Computed properties of ZrAuF6 (Fm-3m)

This crystal was modelled from HfAuF6 (Fm-3m) by replacing Hf by Zr.

Method
The geometry is from r2SCAN (VASP, 520 eV cutoff) under symmetry constraints. Values from PBEsol (GPAW), the machine-learned potential PET-MAD-S 1.6 and SOGGA (VASP) follow a separate relaxation.

Computing times, on virtual CPUs of a shared Intel Xeon server
Method | k-points | One run
r2SCAN (VASP) | 7×7×7 | not given
r2SCAN (GPAW) | 7×7×7 | 2.1 min on 4 CPUs
PBEsol (GPAW) | 7×7×7 | 85 s on 2 CPUs
SOGGA (VASP) | 7×7×7 | not given
TPSS (VASP) | 7×7×7 | not given
PET-MAD-S 1.6 | n/a | under 1 s on 1 CPU
One run is the wall time to compute the 8-atom cell from scratch, at fixed geometry with those k-points, plus any analysis of its bands, orbitals and charges, which differs between methods.

A machine-learned potential finds that this structure, once disturbed, distorts and gains at least 41 meV per atom. SOGGA is a GGA for solids, which keeps the gradient expansion to second order. The density of states is a broadened average over interpolated bands, and can be 20% or more from the value at the Fermi level itself.

Structure
The crystal is cubic (Fm-3m). Its primitive cell in extended XYZ format, in Å:
8
Lattice="0 4.2601 4.2601 4.2601 0 4.2601 4.2601 4.2601 0" pbc="T T T"
F 2.248 4.26 4.26
F 6.273 4.26 4.26
F 4.26 2.248 4.26
F 4.26 6.273 4.26
F 4.26 4.26 2.248
F 4.26 4.26 6.273
Zr 4.26 4.26 4.26
Au 0 0 0

Properties
Property | r2SCAN | PBEsol | PET-MAD-S 1.6 | SOGGA
Formation energy (eV/atom) | −2.735 | −2.505 | −2.737 | −2.462
Volume per atom (Å³) | 19.33 | 19.18 | 19.51 | 19.03
Density of states at E_F (states/eV per atom) | 0.76 | 0.72 | n/a | 0.72

It has no band gap in r2SCAN, and the states at the Fermi level are mainly Au d and F p. The hybrid HSE06 in the program VASP has no result, as it failed a test of convergence. The hybrid HSE12 in the program VASP has no result, as it failed a test of convergence.

Stability
At 0 K, PET-MAD-S 1.6 finds it unstable against strain.